Relaxed structures: In2GaAlSb4

Biaxial strain was applied to In2GaAlSb4 in the (11-20) plane. Positive strain is tensile. Indices refer to the conventional cell of the ordered crystal (P3m1). The atoms and the rest of the lattice relaxed, so that the only stress is the imposed one.

In2GaAlSb4 (P3m1), -1.2% biaxial strain in the (11-20) plane, relaxed in PBE (VASP):
{"group": "Cm", "cell": {"a": 7.753, "b": 4.569, "c": 14.78, "beta": 90.0}, "sites": [["Al", "2a", 0.1659, 0.5, 0.7433], ["Ga", "2a", 0.3345, 0, 0.5054], ["In", "2a", 0.1661, 0.5, 0.2568], ["In", "2a", 0.3336, 0, 0.9952], ["Sb", "2a", 0.1698, 0.5, 0.4495], ["Sb", "2a", 0.1698, 0.5, 0.925], ["Sb", "2a", 0.3298, 0, 0.187], ["Sb", "2a", 0.3305, 0, 0.6878]]}

In2GaAlSb4 (P3m1), -2.4% biaxial strain in the (11-20) plane, relaxed in PBE (VASP):
{"group": "Cm", "cell": {"a": 7.659, "b": 4.612, "c": 14.601, "beta": 90.0}, "sites": [["Al", "2a", 0.1644, 0.5, 0.7427], ["Ga", "2a", 0.3363, 0, 0.505], ["In", "2a", 0.1644, 0.5, 0.2565], ["In", "2a", 0.3351, 0, 0.9948], ["Sb", "2a", 0.1738, 0.5, 0.45], ["Sb", "2a", 0.1744, 0.5, 0.9253], ["Sb", "2a", 0.325, 0, 0.1874], ["Sb", "2a", 0.3266, 0, 0.6883]]}

In2GaAlSb4 (P3m1), -3.6% biaxial strain in the (11-20) plane, relaxed in PBE (VASP):
{"group": "Cm", "cell": {"a": 7.565, "b": 4.662, "c": 14.421, "beta": 90.0}, "sites": [["Al", "2a", 0.1607, 0.5, 0.7421], ["Ga", "2a", 0.3401, 0, 0.5046], ["In", "2a", 0.16, 0.5, 0.2561], ["In", "2a", 0.3394, 0, 0.9944], ["Sb", "2a", 0.1802, 0.5, 0.4506], ["Sb", "2a", 0.1822, 0.5, 0.9256], ["Sb", "2a", 0.3172, 0, 0.1879], ["Sb", "2a", 0.32, 0, 0.6888]]}

In2GaAlSb4 (P3m1), -3.6% biaxial strain in the (11-20) plane, other dimensions held, relaxed in PBE (VASP):
{"group": "Cm", "cell": {"a": 7.565, "b": 4.531, "c": 14.421, "beta": 90.0}, "sites": [["Al", "2a", 0.1632, 0.5, 0.7422], ["Ga", "2a", 0.3377, 0, 0.5049], ["In", "2a", 0.1622, 0.5, 0.2572], ["In", "2a", 0.3372, 0, 0.9951], ["Sb", "2a", 0.1749, 0.5, 0.4504], ["Sb", "2a", 0.1759, 0.5, 0.9247], ["Sb", "2a", 0.3233, 0, 0.1873], ["Sb", "2a", 0.3256, 0, 0.6881]]}
